Computed properties of InGa3AlP2As3 (Cm)

This crystal was derived from In4AlP2As3 (Cm; itself made from InAs by substitution) by replacing 75% of the In by Ga in an ordered pattern.

We optimised the atoms and lattice with plane-wave r2SCAN in VASP, keeping the symmetry. We then ran the hybrid PBE0 (VASP) on the result. For comparison we relaxed it with PBEsol (VASP).

Computing times, on virtual CPUs of a shared Intel Xeon server
Method | k-points | One run
r2SCAN (VASP) | 6×4×6 | not given
PBEsol (VASP) | 6×4×6 | not given
r2SCAN+D3(BJ) (GPAW) | 6×4×6 | 17 min on 2 CPUs
PBE0 (VASP) | 3×3×3 | not given
One run is the wall time to compute the 10-atom cell from scratch, at fixed geometry with those k-points, plus any analysis of its bands, orbitals and charges, which differs between methods.

The formation energy's elemental references include orthorhombic P.

Property | r2SCAN | PBE0 | PBEsol
Band gap (eV) | 1.39 | 2.48 | 0.88
Formation energy (eV/atom) | −0.487 | n/a | −0.334
Volume per atom (Å³) | 22.77 | n/a | 22.66
Harmonic-mean electron mass (m_e) | 0.092 | n/a | 0.064

In r2SCAN the gap is direct; the valence edge is mainly As p and P p; the conduction edge is mainly Ga s and As s.

At 0 K, the machine-learned potential PET-OMAD-S finds no imaginary vibration in a supercell of 80 atoms. Its r2SCAN energy of mixing from In4AlP2As3 and Ga4AlP2As3 in the Cm structure is +8 meV/atom.

The crystal is monoclinic (Cm). Its primitive cell in JSON:
{"lattice_angstrom": [[0.0, 4.0095, 0.0], [-1.5415, 0.0, 5.4613], [8.8574, -2.0048, 5.4596]], "species": ["Al", "P", "P", "As", "As", "As", "Ga", "Ga", "Ga", "In"], "fractional": [[0.5025, 0.757, 0.0049], [0.9986, 0.9943, 0.9973], [0.8016, 0.2282, 0.6032], [0.4066, 0.5861, 0.8132], [0.1936, 0.7971, 0.3872], [0.5999, 0.3943, 0.1997], [0.9029, 0.3414, 0.8059], [0.7005, 0.5435, 0.401], [0.0941, 0.1486, 0.1883], [0.2997, 0.9595, 0.5994]]}